Trigonal TaBiI from first principles

TaBiI was modelled from TaAsI (P3m1; itself made from VSe2 by substitution) by replacing As by Bi.

Method
PBE+D3(BJ): plane-wave DFT (GPAW), gave the structure

Computing times, on virtual CPUs of a shared server
Method | k-points | One run
PBE+D3(BJ) (GPAW) | 13×13×6 | 90 s on 2 CPUs
r2SCAN (GPAW) | 13×13×6 | 5.2 min on 2 CPUs
One run is the wall time to compute the 3-atom cell from scratch, at fixed geometry with those k-points, plus any analysis of its bands, orbitals and charges, which differs between methods.

The cell's proportions changed by 32% as it relaxed. A machine-learned potential finds that this structure, once disturbed, distorts and gains at least 112 meV per atom. The density of states is a broadened average over interpolated bands, and can be 20% or more from the value at the Fermi level itself. The formation energy's elemental references include the I2 molecule. The Fermi velocity is from interpolated bands, which at times puts it 10 to 20% too low.

Properties
Property | PBE+D3(BJ)
Formation energy (eV/atom) | 0.054
Volume per atom (Å³) | 26.52
Density of states at E_F (states/eV per atom) | 0.73
Mean Fermi velocity (10⁵ m/s) | 4.0

It has no band gap in PBE+D3(BJ), and the states at the Fermi level are mainly Ta d. Local-orbital LDA in the program SIESTA disagrees on the formation energy, giving −0.077 eV/atom.

Stability
In PBE+D3(BJ) it is unstable against its elements.

Structure
data_TaBiI
_symmetry_space_group_name_H-M 'P3m1'
_symmetry_Int_Tables_number 156
_cell_length_a 3.412
_cell_length_b 3.412
_cell_length_c 7.891
_cell_angle_alpha 90
_cell_angle_beta 90
_cell_angle_gamma 120
loop_
_atom_site_label
_atom_site_fract_x
_atom_site_fract_y
_atom_site_fract_z
Bi1 0.3333 0.6667 0.2803
I1 0.6667 0.3333 0.7325
Ta1 0 0 0.9872